Ti2SO (Imm2)

The starting structure is that of TiS (P-6m2), with 1/2 of the S replaced by O in one ordered arrangement.

GPAW relaxed the cell in PBEsol, with GPAW's PBE PAW data sets, plane waves to 800 eV, Gaussian smearing of 0.02 eV. A copy was also relaxed with the machine-learned potential SevenNet-0+D3(BJ).

Computing times, on virtual CPUs of a shared server
Method | k-points | One run
PBEsol (GPAW) | 10×10×10 | 2.4 min on 4 CPUs
SevenNet-0+D3(BJ) | n/a | under 1 s on 1 CPU
One run is the wall time to compute the 4-atom cell from scratch, at fixed geometry with those k-points, plus any analysis of its bands, orbitals and charges, which differs between methods.

The formation energy's elemental references include the S8 molecule.

The crystal is orthorhombic (Imm2). Its primitive cell in fractional coordinates:
a, b, c = 4.32, 4.32, 4.32 Å; α, β, γ = 139.53°, 90.06°, 103.78°
O 0.4919 0.9919 0.5
S 0.9881 0.9881 0
Ti 0.1136 0.3433 0.7702
Ti 0.5731 0.3433 0.2298

Ti has 3 O at 2.20 to 2.50 and 3 S at 2.36 Å.

Property | PBEsol | SevenNet-0+D3(BJ)
Formation energy (eV/atom) | −1.879 | −1.914
Volume per atom (Å³) | 12.16 | 12.18
Highest TO phonon at Γ (cm⁻¹) | 484 | 421

It has no band gap in PBEsol.

At 0 K, PBEsol finds no imaginary vibration at the zone centre, though SevenNet-0+D3(BJ) finds it unstable against strain.